Relaxed structures: BaTe

A uniaxial stress strained BaTe along [111]. Positive strain is tensile. The atoms and the rest of the lattice relaxed, so that the only stress is the imposed one.

BaTe (Fm-3m), relaxed in PBEsol (VASP):
{"group": "Fm-3m", "cell": {"a": 6.969}, "sites": [["Ba", "4a", 0, 0, 0], ["Te", "4b", 0, 0, 0.5]]}

BaTe (Fm-3m), -1.5% uniaxial strain along [111], relaxed in PBEsol (VASP):
{"group": "R-3m", "cell": {"a": 4.953, "c": 11.889}, "sites": [["Ba", "3a", 0, 0, 0], ["Te", "3b", 0, 0, 0.5]]}

BaTe (Fm-3m), -3% uniaxial strain along [111], relaxed in PBEsol (VASP):
{"group": "R-3m", "cell": {"a": 4.98, "c": 11.708}, "sites": [["Ba", "3a", 0, 0, 0], ["Te", "3b", 0, 0, 0.5]]}

BaTe (Fm-3m), -4.5% uniaxial strain along [111], relaxed in PBEsol (VASP):
{"group": "R-3m", "cell": {"a": 5.007, "c": 11.527}, "sites": [["Ba", "3a", 0, 0, 0], ["Te", "3b", 0, 0, 0.5]]}

BaTe (Fm-3m), -4.5% uniaxial strain along [111], other dimensions held, relaxed in PBEsol (VASP):
{"group": "R-3m", "cell": {"a": 4.928, "c": 11.527}, "sites": [["Ba", "3a", 0, 0, 0], ["Te", "3b", 0, 0, 0.5]]}
